Computed properties of Rb2Sn2Cl3I3 (Pmmm)

Rb2Sn2Cl3I3 was modelled from Cs2Pb2Cl3I3 (Pmmm; itself made from CsPbI3 by substitution) by replacing Pb by Sn, then replacing Cs by Rb.

How was it computed?
Structure relaxed by PBE in the program GPAW. Relaxed separately: the machine-learned potential PET-OMat-S+D3(BJ).

Computing times, on virtual CPUs of a shared server
Method | k-points | One run
PBE (GPAW) | 5×4×2 | 3.8 min on 4 CPUs
PET-OMat-S+D3(BJ) | n/a | under 1 s on 1 CPU
One run is the wall time to compute the 10-atom cell from scratch, at fixed geometry with those k-points, plus any analysis of its bands, orbitals and charges, which differs between methods.

A machine-learned potential finds that this structure, once disturbed, distorts and gains at least 46 meV per atom. Spin-orbit coupling is left out of the properties listed below, though the crystal holds I. The formation energy's elemental references include the I2 molecule.

Where are the atoms?
The crystal is orthorhombic (Pmmm). Its primitive cell in fractional coordinates:
a, b, c = 5.523, 6.041, 12.656 Å; α, β, γ = 90°, 90°, 90°
Cl 0.5 0 0
Cl 0 0.5 0.5
Cl 0.5 0 0.5
I 0 0 0.2529
I 0 0.5 0
I 0 0 0.7471
Rb 0.5 0.5 0.2765
Rb 0.5 0.5 0.7235
Sn 0 0 0
Sn 0 0 0.5

What does the calculation predict?
Property | PBE | PET-OMat-S+D3(BJ)
Band gap (eV) | 0.17 | n/a
Formation energy (eV/atom) | −1.205 | −1.388
Volume per atom (Å³) | 42.23 | 40.45
Bulk modulus (GPa) | n/a | 20

The PBE gap is so narrow that the bands may be crossed or inverted.

What is known of its stability?
At 0 K, PET-OMat-S+D3(BJ) finds it unstable, with imaginary vibration at the zone centre (down to 104i cm⁻¹).